Relaxed structures: MgNb2O5

In MgNb2O5, every Nb atom was replaced by V or Hf. Each began in the structure of MgNb2O5, and the atoms and the lattice relaxed within its symmetry.

MgNb2O5 (Cmcm), relaxed in r2SCAN (VASP):
{"group": "Cmcm", "cell": {"a": 3.73, "b": 10.856, "c": 9.797}, "sites": [["Mg", "4c", 0, 0.1809, 0.75], ["Nb", "8f", 0, 0.1223, 0.0929], ["O", "4c", 0, 0.2482, 0.25], ["O", "8f", 0, 0.0576, 0.6055], ["O", "8f", 0, 0.3226, 0.5737]]}

MgV2O5 (Cmcm), spin-polarized, relaxed in r2SCAN (VASP):
{"group": "Cmcm", "cell": {"a": 3.767, "b": 9.466, "c": 9.896}, "sites": [["Mg", "4c", 0, 0.1959, 0.75], ["O", "4c", 0, 0.2253, 0.25], ["O", "8f", 0, 0.037, 0.6151], ["O", "8f", 0, 0.3064, 0.5616], ["V", "8f", 0, 0.1382, 0.0688]]}

MgV2O5 (Cmcm), spin-polarized, relaxed in PBEsol (VASP):
{"group": "Cmcm", "cell": {"a": 3.692, "b": 9.505, "c": 9.899}, "sites": [["Mg", "4c", 0, 0.1969, 0.75], ["O", "4c", 0, 0.2136, 0.25], ["O", "8f", 0, 0.0434, 0.6109], ["O", "8f", 0, 0.3153, 0.5569], ["V", "8f", 0, 0.1368, 0.0645]]}

MgHf2O5 (Cmcm), relaxed in r2SCAN (VASP):
{"group": "Cmcm", "cell": {"a": 3.939, "b": 10.259, "c": 10.364}, "sites": [["Hf", "8f", 0, 0.1369, 0.0681], ["Mg", "4c", 0, 0.1858, 0.75], ["O", "4c", 0, 0.2278, 0.25], ["O", "8f", 0, 0.0491, 0.6135], ["O", "8f", 0, 0.3066, 0.5668]]}

MgHf2O5 (Cmcm), held on the lattice of MgNb2O5, relaxed in r2SCAN (VASP):
{"group": "Cmcm", "cell": {"a": 3.73, "b": 10.856, "c": 9.797}, "sites": [["Hf", "8f", 0, 0.1311, 0.067], ["Mg", "4c", 0, 0.1863, 0.75], ["O", "4c", 0, 0.2291, 0.25], ["O", "8f", 0, 0.0463, 0.6184], ["O", "8f", 0, 0.3024, 0.5656]]}

MgHf2O5 (Cmcm), held on the lattice of MgNb2O5, relaxed in PBEsol (VASP):
{"group": "Cmcm", "cell": {"a": 3.709, "b": 10.846, "c": 9.779}, "sites": [["Hf", "8f", 0, 0.1309, 0.0668], ["Mg", "4c", 0, 0.1867, 0.75], ["O", "4c", 0, 0.2284, 0.25], ["O", "8f", 0, 0.0461, 0.6188], ["O", "8f", 0, 0.3015, 0.5651]]}
